Relaxed structures: SrZn2N2

In SrZn2N2, every N atom was replaced by P or As. Each began in the structure of SrZn2N2, and the atoms and the lattice relaxed within its symmetry.

SrZn2N2 (P-3m1), relaxed in SG4 (VASP):
{"group": "P-3m1", "cell": {"a": 3.512, "c": 6.196}, "sites": [["N", "2d", "1/3", "2/3", 0.7249], ["Sr", "1a", 0, 0, 0], ["Zn", "2d", "1/3", "2/3", 0.3707]]}

SrZn2As2 (P-3m1), relaxed in SG4 (VASP):
{"group": "P-3m1", "cell": {"a": 4.186, "c": 7.19}, "sites": [["As", "2d", "1/3", "2/3", 0.7297], ["Sr", "1a", 0, 0, 0], ["Zn", "2d", "1/3", "2/3", 0.3713]]}
